Orthorhombic Ti3Nb3Ga2 from first principles

Ti3Nb3Ga2 was modelled from Ta3Nb3Pb2 (Pmm2; itself made from Nb3Sn by substitution) by replacing Pb by Ga, then replacing Ta by Ti.

How was it computed?
Structure relaxed by PBEsol in the program VASP. Relaxed separately: the machine-learned potential PET-MAD-S 1.6.

Computing times, on virtual CPUs of a shared server
Method | k-points | One run
PBEsol (VASP) | 8×8×8 | 5.3 min on 2 CPUs
PET-MAD-S 1.6 | n/a | under 1 s on 1 CPU
One run is the wall time to compute the 8-atom cell from scratch, at fixed geometry with those k-points, plus any analysis of its bands, orbitals and charges, which differs between methods.

The density of states is a broadened average over interpolated bands, and can be 20% or more from the value at the Fermi level itself.

Where are the atoms?
data_Ti3Nb3Ga2
_symmetry_space_group_name_H-M 'Pmm2'
_symmetry_Int_Tables_number 25
_cell_length_a 5.045
_cell_length_b 5.111
_cell_length_c 5.036
_cell_angle_alpha 90
_cell_angle_beta 90
_cell_angle_gamma 90
loop_
_atom_site_label
_atom_site_fract_x
_atom_site_fract_y
_atom_site_fract_z
Nb1 0.5 0 0.255
Nb2 0.247 0.5 0.0048
Ti1 0.5 0 0.7491
Ti2 0 0.2484 0.4932
Ga1 0 0 0.9961
Ga2 0.5 0.5 0.5039

What is known of its stability?
At 0 K, PET-MAD-S 1.6 finds no imaginary vibration in a supercell of 64 atoms.

What does the calculation predict?
Formation energy (eV/atom): PBEsol gives −0.283, PET-MAD-S 1.6 gives −0.290
Volume per atom (Å³): PBEsol gives 16.23, PET-MAD-S 1.6 gives 16.63
Bulk modulus (GPa): PET-MAD-S 1.6 gives 111
Density of states at E_F (states/eV per atom): PBEsol gives 1.32

It has no band gap in PBEsol, and the states at the Fermi level are mainly Ti d and Nb d.